Relaxed structures: GeTe

In GeTe, every Te atom was replaced by S or Se. Each began in the structure of GeTe, and the atoms and the lattice relaxed within its symmetry.

GeTe (Fm-3m), unstable to distortion according to a learned potential, relaxed in PBE (ABINIT):
{"group": "Fm-3m", "cell": {"a": 6.017}, "sites": [["Ge", "4a", 0, 0, 0], ["Te", "4b", 0, 0, 0.5]]}

GeS (Fm-3m), unstable to distortion according to a learned potential, relaxed in PBE (ABINIT):
{"group": "Fm-3m", "cell": {"a": 5.435}, "sites": [["Ge", "4a", 0, 0, 0], ["S", "4b", 0, 0, 0.5]]}

GeSe (Fm-3m), unstable to distortion according to a learned potential, relaxed in PBE (ABINIT):
{"group": "Fm-3m", "cell": {"a": 5.662}, "sites": [["Ge", "4a", 0, 0, 0], ["Se", "4b", 0, 0, 0.5]]}
